Relaxed structures: CaAg2SiSTe3

In CaAg2SiSTe3, every Ag atom was replaced by Li, Na or Au. Each began in the structure of CaAg2SiSTe3, and the atoms and the lattice relaxed within its symmetry.

CaAg2SiSTe3 (Cm), relaxed in r2SCAN (our DFT code):
{"group": "Cm", "cell": {"a": 9.584, "b": 9.135, "c": 7.085, "beta": 130.59}, "sites": [["Ag", "4b", 0.0049, 0.2307, 0.9985], ["Ca", "2a", 0.0791, 0.5, 0.651], ["S", "2a", 0.4031, 0.5, 0.7379], ["Si", "2a", 0.4836, 0.5, 0.5196], ["Te", "2a", 0.3276, 0, 0.7854], ["Te", "4b", 0.376, 0.2719, 0.2602]]}

CaAg2SiSTe3 (Cm), relaxed in AM05 (VASP):
{"group": "Cm", "cell": {"a": 9.546, "b": 9.042, "c": 7.008, "beta": 131.09}, "sites": [["Ag", "4b", 0.0047, 0.2295, 0.9913], ["Ca", "2a", 0.09, 0.5, 0.6812], ["S", "2a", 0.3974, 0.5, 0.7327], ["Si", "2a", 0.479, 0.5, 0.5131], ["Te", "2a", 0.3276, 0, 0.7948], ["Te", "4b", 0.3758, 0.2682, 0.2534]]}

CaAg2SiSTe3 (Cm), relaxed in r2SCAN+D3(BJ)-ATM (our DFT code):
{"group": "Cm", "cell": {"a": 9.62, "b": 9.059, "c": 7.023, "beta": 131.31}, "sites": [["Ag", "4b", 0.0049, 0.2305, 0.9974], ["Ca", "2a", 0.0898, 0.5, 0.6746], ["S", "2a", 0.3987, 0.5, 0.731], ["Si", "2a", 0.481, 0.5, 0.5154], ["Te", "2a", 0.3251, 0, 0.7809], ["Te", "4b", 0.3753, 0.2688, 0.2573]]}

CaLi2SiSTe3 (Cm), relaxed in PBEsol (our DFT code):
{"group": "Cm", "cell": {"a": 8.262, "b": 10.246, "c": 6.11, "beta": 128.94}, "sites": [["Ca", "2a", 0.0577, 0.5, 0.5231], ["Li", "4b", 0.4616, 0.2662, 0.0113], ["S", "2a", 0.4665, 0.5, 0.0676], ["Si", "2a", 0.003, 0, 0.4444], ["Te", "2a", 0.3826, 0, 0.8712], ["Te", "4b", 0.361, 0.2923, 0.4849]]}

CaLi2SiSTe3 (Cm), relaxed in AM05 (VASP):
{"group": "Cm", "cell": {"a": 8.411, "b": 10.235, "c": 6.186, "beta": 129.01}, "sites": [["Ca", "2a", 0.0596, 0.5, 0.5285], ["Li", "4b", 0.4702, 0.2666, 0.0104], ["S", "2a", 0.4591, 0.5, 0.0683], ["Si", "2a", 0.0009, 0, 0.4446], ["Te", "2a", 0.376, 0, 0.8662], ["Te", "4b", 0.3595, 0.2933, 0.4852]]}

CaLi2SiSTe3 (Cm), relaxed in mBEEF (VASP) (doubtful: it relaxed to a cell whose proportions differ from the given one's by over 8%):
{"group": "Cm", "cell": {"a": 9.191, "b": 9.841, "c": 6.493, "beta": 131.84}, "sites": [["Ca", "2a", 0.0516, 0.5, 0.5358], ["Li", "4b", 0.4948, 0.2731, 0.0013], ["S", "2a", 0.4395, 0.5, 0.0741], ["Si", "2a", 0.498, 0.5, 0.4489], ["Te", "2a", 0.3581, 0, 0.869], ["Te", "4b", 0.359, 0.2925, 0.4842]]}

CaLi2SiSTe3 (Cm), relaxed in HSE06 (our DFT code):
{"group": "Cm", "cell": {"a": 8.761, "b": 10.051, "c": 6.334, "beta": 130.08}, "sites": [["Ca", "2a", 0.0561, 0.5, 0.5369], ["Li", "4b", 0.4858, 0.2689, 0.0048], ["S", "2a", 0.4489, 0.5, 0.0719], ["Si", "2a", 0.4991, 0.5, 0.4473], ["Te", "2a", 0.3646, 0, 0.8668], ["Te", "4b", 0.3573, 0.2937, 0.483]]}

CaNa2SiSTe3 (Cm), relaxed in PBEsol (our DFT code):
{"group": "Cm", "cell": {"a": 7.438, "b": 10.786, "c": 6.365, "beta": 120.83}, "sites": [["Ca", "2a", 0.0152, 0.5, 0.4154], ["Na", "4b", 0.3362, 0.2845, 0.9765], ["S", "2a", 0.0901, 0, 0.1668], ["Si", "2a", 0.0765, 0, 0.4923], ["Te", "2a", 0.445, 0, 0.8699], ["Te", "4b", 0.3779, 0.3126, 0.5007]]}

CaNa2SiSTe3 (Cm), relaxed in AM05 (VASP):
{"group": "Cm", "cell": {"a": 7.458, "b": 10.941, "c": 6.402, "beta": 120.54}, "sites": [["Ca", "2a", 0.015, 0.5, 0.4134], ["Na", "4b", 0.3372, 0.2862, 0.9763], ["S", "2a", 0.0918, 0, 0.1717], ["Si", "2a", 0.0762, 0, 0.4935], ["Te", "2a", 0.4427, 0, 0.866], ["Te", "4b", 0.3775, 0.315, 0.5008]]}

CaNa2SiSTe3 (Cm), relaxed in HSE06 (our DFT code):
{"group": "Cm", "cell": {"a": 7.502, "b": 11.112, "c": 6.418, "beta": 120.63}, "sites": [["Ca", "2a", 0.0131, 0.5, 0.4087], ["Na", "4b", 0.3411, 0.2887, 0.9766], ["S", "2a", 0.089, 0, 0.1748], ["Si", "2a", 0.0743, 0, 0.4955], ["Te", "2a", 0.439, 0, 0.8616], ["Te", "4b", 0.3787, 0.3178, 0.5025]]}

CaAu2SiSTe3 (Cm), relaxed in PBEsol (our DFT code):
{"group": "Cm", "cell": {"a": 9.482, "b": 8.844, "c": 7.018, "beta": 131.57}, "sites": [["Au", "4b", 0.0107, 0.2345, 0.9659], ["Ca", "2a", 0.0958, 0.5, 0.7219], ["S", "2a", 0.379, 0.5, 0.7195], ["Si", "2a", 0.4669, 0.5, 0.506], ["Te", "2a", 0.3228, 0, 0.8195], ["Te", "4b", 0.3845, 0.2617, 0.2563]]}

CaAu2SiSTe3 (Cm), relaxed in AM05 (VASP):
{"group": "Cm", "cell": {"a": 9.518, "b": 8.856, "c": 7.038, "beta": 131.27}, "sites": [["Au", "4b", 0.0112, 0.2374, 0.9657], ["Ca", "2a", 0.0974, 0.5, 0.7226], ["S", "2a", 0.3844, 0.5, 0.7268], ["Si", "2a", 0.4665, 0.5, 0.507], ["Te", "2a", 0.3204, 0, 0.8138], ["Te", "4b", 0.3819, 0.2629, 0.2548]]}

CaAu2SiSTe3 (Cm), relaxed in r2SCAN+D3(BJ)-ATM (our DFT code):
{"group": "Cm", "cell": {"a": 9.5, "b": 8.703, "c": 6.922, "beta": 129.26}, "sites": [["Au", "4b", 0.4955, 0.2204, 0.9984], ["Ca", "2a", 0.1479, 0.5, 0.7613], ["S", "2a", 0.4378, 0.5, 0.776], ["Si", "2a", 0.468, 0.5, 0.5032], ["Te", "2a", 0.2911, 0, 0.667], ["Te", "4b", 0.3596, 0.2547, 0.2535]]}

CaAu2SiSTe3 (Cm), relaxed in HSE06 (our DFT code):
{"group": "Cm", "cell": {"a": 9.539, "b": 8.953, "c": 7.056, "beta": 130.46}, "sites": [["Au", "4b", 0.0144, 0.24, 0.9773], ["Ca", "2a", 0.084, 0.5, 0.6894], ["S", "2a", 0.3924, 0.5, 0.7356], ["Si", "2a", 0.4709, 0.5, 0.5132], ["Te", "2a", 0.3177, 0, 0.7996], ["Te", "4b", 0.3806, 0.2678, 0.2594]]}

CaNa2SiSTe3 (Cm), held on the lattice of CaAg2SiSTe3, relaxed in r2SCAN (our DFT code):
{"group": "Cm", "cell": {"a": 9.58, "b": 9.138, "c": 7.087, "beta": 130.58}, "sites": [["Ca", "2a", 0.049, 0.5, 0.6192], ["Na", "4b", 0.016, 0.2154, 0.998], ["S", "2a", 0.3639, 0.5, 0.6914], ["Si", "2a", 0.4868, 0.5, 0.5303], ["Te", "2a", 0.3319, 0, 0.8201], ["Te", "4b", 0.3957, 0.276, 0.2772]]}

CaNa2SiSTe3 (Cm), held on the lattice of CaAg2SiSTe3, relaxed in PBEsol (our DFT code):
{"group": "Cm", "cell": {"a": 9.541, "b": 9.006, "c": 6.981, "beta": 131.63}, "sites": [["Ca", "2a", 0.0574, 0.5, 0.6534], ["Na", "4b", 0.0187, 0.2067, 0.9898], ["S", "2a", 0.3364, 0.5, 0.6563], ["Si", "2a", 0.4829, 0.5, 0.5266], ["Te", "2a", 0.3362, 0, 0.8456], ["Te", "4b", 0.4023, 0.2715, 0.2749]]}

CaNa2SiSTe3 (Cm), held on the lattice of CaAg2SiSTe3, relaxed in AM05 (VASP):
{"group": "Cm", "cell": {"a": 9.551, "b": 9.036, "c": 7.006, "beta": 131.07}, "sites": [["Ca", "2a", 0.052, 0.5, 0.6399], ["Na", "4b", 0.0195, 0.2092, 0.9917], ["S", "2a", 0.3427, 0.5, 0.6656], ["Si", "2a", 0.4838, 0.5, 0.5284], ["Te", "2a", 0.3335, 0, 0.8402], ["Te", "4b", 0.402, 0.2727, 0.2769]]}

CaNa2SiSTe3 (Cm), held on the lattice of CaAg2SiSTe3, relaxed in HSE06 (our DFT code):
{"group": "Cm", "cell": {"a": 9.438, "b": 9.204, "c": 7.138, "beta": 129.31}, "sites": [["Ca", "2a", 0.4662, 0, 0.4064], ["Na", "4b", 0.4831, 0.2834, 0.0059], ["S", "2a", 0.1344, 0, 0.3012], ["Si", "2a", 0.0114, 0, 0.4653], ["Te", "2a", 0.1682, 0.5, 0.1732], ["Te", "4b", 0.0993, 0.2201, 0.7154]]}
